Orthorhombic Y6FeNi from first principles

The starting structure is that of Y6CoNi (Pmc21), with Co replaced by Fe.

Method
VASP relaxed the atoms and the lattice in PBE, with PBE PAW potentials (Fe_pv, Ni_pv, Y_sv), a 520 eV cutoff, Gaussian smearing of 0.1 eV and 3×4×4 k-points along the computed cell's own vectors. The spins are collinear and spin–orbit coupling is left out, so no moment has an orbital part. An atom's moment is the part within a sphere round it, so the atoms' moments needn't add up to the cell's. In a test, a search of spin orders like the one below ended with antiparallel spins for three in four known antiferromagnets, and with parallel ones for seven in eight ferromagnets.

Computing times, on virtual CPUs of a shared Intel Xeon server
Method | k-points | Work | Runs | Total CPU time
PBE (VASP) | 3×4×4 | 1 cell of 16 atoms, relaxed | 4 | 16 h
A total includes any relaxation, mostly from another method's geometry, and further runs for band edges, spin states, other properties or references, whose cells and meshes can differ.

The PBE formation energy is against the pure elements, each relaxed by the same method, and has no fitted corrections. In a test on known compounds, such values lay typically 0.05 eV per atom from measured enthalpies, and over 0.18 in one case of ten. It doesn't show whether the crystal is stable against other compounds.

Structure
The crystal is orthorhombic, Pmc21 (No. 26), with a = 9.412 Å, b = 6.325 Å, c = 7.000 Å. These and the sites are of the conventional cell, and the computed one has 16 atoms.

Element | Site | Position | Spin moment in PBE (μB)
Fe | 2a | 0, 0.2162, 0.3884 | 0.20
Ni | 2b | 1/2, 0.6969, 0.1100 | 0.00
Y | 4c | 0.1782, 0.0704, 0.6754 | −0.02
Y | 4c | 0.3125, 0.4231, 0.3228 | −0.01
Y | 2a | 0, 0.3882, 0.0453 | −0.03
Y | 2b | 1/2, 0.1098, 0.9599 | 0.00

Results
Net spin moment of the 16-atom cell: PBE gives 0.16 μB
Formation energy: PBE gives −0.121 eV/atom
Volume: PBE gives 26.04 Å³ per atom

In PBE the state given has parallel spins, and no gap or one of under 0.1 eV. Its spins started with sizes of 3 μB on Fe and 1.5 μB on Ni. The crystal was first relaxed from a start with parallel spins, and two other patterns of signs were then tried at that geometry. The first state is the one given. The nearest other had no atom with a moment of 0.1 μB or more, with a net moment of 0.00 μB for this cell, and lay within 1 meV per atom of Fe or Ni of it, above or below. So small a difference leaves the true order open. The relaxation kept the symmetry of the atoms and their starting spins. Any distortions of under 0.02 Å were then averaged out.